Relaxed structures: ZrHfTi2O8

Biaxial strain was applied to ZrHfTi2O8 in the (001) plane. Positive strain is tensile. Indices refer to the conventional cell of the ordered crystal (P-1). The atoms and the rest of the lattice relaxed, so that the only stress is the imposed one.

ZrHfTi2O8 (P-1), -2% biaxial strain in the (001) plane, relaxed in PBE (VASP):
{"group": "P-1", "cell": {"a": 4.686, "b": 5.549, "c": 5.733, "alpha": 67.35, "beta": 89.88, "gamma": 89.89}, "sites": [["Hf", "1e", 0.5, 0.5, 0], ["O", "2i", 0.1824, 0.6613, 0.1392], ["O", "2i", 0.2063, 0.136, 0.6701], ["O", "2i", 0.2934, 0.1397, 0.1682], ["O", "2i", 0.3213, 0.659, 0.6419], ["Ti", "1a", 0, 0, 0], ["Ti", "1f", 0.5, 0, 0.5], ["Zr", "1g", 0, 0.5, 0.5]]}

ZrHfTi2O8 (P-1), -1% biaxial strain in the (001) plane, relaxed in PBE (VASP):
{"group": "P-1", "cell": {"a": 4.734, "b": 5.605, "c": 5.704, "alpha": 66.99, "beta": 89.89, "gamma": 89.89}, "sites": [["Hf", "1e", 0.5, 0.5, 0], ["O", "2i", 0.1831, 0.6627, 0.1376], ["O", "2i", 0.2046, 0.1371, 0.6691], ["O", "2i", 0.2952, 0.1407, 0.1672], ["O", "2i", 0.3207, 0.6606, 0.6402], ["Ti", "1a", 0, 0, 0], ["Ti", "1f", 0.5, 0, 0.5], ["Zr", "1g", 0, 0.5, 0.5]]}

ZrHfTi2O8 (P-1), +1% biaxial strain in the (001) plane, relaxed in PBE (VASP):
{"group": "P-1", "cell": {"a": 4.83, "b": 5.653, "c": 5.718, "alpha": 66.21, "beta": 89.89, "gamma": 89.91}, "sites": [["Hf", "1f", 0.5, 0, 0.5], ["O", "2i", 0.1842, 0.1345, 0.6653], ["O", "2i", 0.201, 0.6673, 0.1393], ["O", "2i", 0.2987, 0.1654, 0.143], ["O", "2i", 0.3197, 0.637, 0.6636], ["Ti", "1a", 0, 0, 0], ["Ti", "1e", 0.5, 0.5, 0], ["Zr", "1g", 0, 0.5, 0.5]]}

ZrHfTi2O8 (P-1), +2% biaxial strain in the (001) plane, relaxed in PBE (VASP):
{"group": "P-1", "cell": {"a": 4.878, "b": 5.631, "c": 5.775, "alpha": 65.81, "beta": 89.89, "gamma": 89.91}, "sites": [["Hf", "1f", 0.5, 0, 0.5], ["O", "2i", 0.1845, 0.1331, 0.6665], ["O", "2i", 0.1992, 0.6665, 0.1405], ["O", "2i", 0.3006, 0.1646, 0.1442], ["O", "2i", 0.3195, 0.6355, 0.665], ["Ti", "1a", 0, 0, 0], ["Ti", "1e", 0.5, 0.5, 0], ["Zr", "1g", 0, 0.5, 0.5]]}

ZrHfTi2O8 (P-1), +2% biaxial strain in the (001) plane, other dimensions held, relaxed in PBE (VASP):
{"group": "P-1", "cell": {"a": 4.878, "b": 5.695, "c": 5.775, "alpha": 66.19, "beta": 89.89, "gamma": 89.9}, "sites": [["Hf", "1f", 0.5, 0, 0.5], ["O", "2i", 0.1845, 0.1351, 0.6659], ["O", "2i", 0.1994, 0.6682, 0.1404], ["O", "2i", 0.3004, 0.1663, 0.144], ["O", "2i", 0.3195, 0.6378, 0.6642], ["Ti", "1a", 0, 0, 0], ["Ti", "1e", 0.5, 0.5, 0], ["Zr", "1g", 0, 0.5, 0.5]]}
